Triclinic SrCa7Ni4 from first principles

This crystal was derived from Ca2Ni (C2/m) by replacing 12.5% of the Ca by Sr in an ordered pattern.

We optimised the atoms and lattice with plane-wave r2SCAN. We then ran the hybrid HSE06 on the result. For comparison we relaxed it with PBEsol and the machine-learned potential PET-OMat-S.

Computing times, on virtual CPUs of a shared AMD EPYC server
Method | k-points | One run
r2SCAN | 5×5×5 | 3.4 min on 2 CPUs
PBEsol | 5×5×5 | 3.7 min on 1 CPU
r2SCAN (second run) | 5×5×5 | 2.8 min on 2 CPUs
HSE06 | 5×5×5 | 6.9 min on 8 CPUs
PET-OMat-S | n/a | under 1 s on 1 CPU
One run is the wall time to compute the 12-atom cell from scratch, at fixed geometry with those k-points, plus any analysis of its bands, orbitals and charges, which differs between methods.

The properties listed below are for a state with no moment on Ni. HSE06 tends to make a metal's bands too wide and its moments too large, so a GGA is often nearer to measurement. The density of states is a broadened average over interpolated bands, and can be 20% or more from the value at the Fermi level itself.

The crystal is triclinic (P1). Its primitive cell in extended XYZ format, in Å:
12
Lattice="-1.1721 -3.9916 5.9438 1.1608 -3.9937 -5.9474 7.5543 2.0065 0.0288" pbc="T T T"
Sr 2.087 -3.98 -4.231
Ca 1.043 -3.986 1.766
Ca 6.507 -1.999 -1.68
Ca 5.363 -1.992 4.165
Ca 4.853 0.006 1.086
Ca 4.83 -3.99 1.092
Ca 2.707 -1.994 -1.07
Ca 2.713 -5.979 -1.074
Ni 4.453 -3.989 -2.369
Ni 3.269 -3.986 3.594
Ni 4.304 -1.985 -3.528
Ni 3.129 -1.997 2.4

Property | Method and value
Formation energy (eV/atom) | r2SCAN gives −0.064, PBEsol gives −0.093, PET-OMat-S gives −0.115
Volume per atom (Å³) | r2SCAN gives 29.90, PBEsol gives 28.44, PET-OMat-S gives 29.40
Bulk modulus (GPa) | PET-OMat-S gives 22
Density of states within 0.4 eV of E_F (states/eV per atom) | r2SCAN gives 0.79, HSE06 gives 0.57, PBEsol gives 0.82

It has no band gap in r2SCAN. It has none in HSE06 either.

At 0 K, PET-OMat-S finds no imaginary vibration at the zone centre. Its r2SCAN energy of mixing from Ca2Ni and Sr2Ni in the C2/m structure is +4 meV/atom.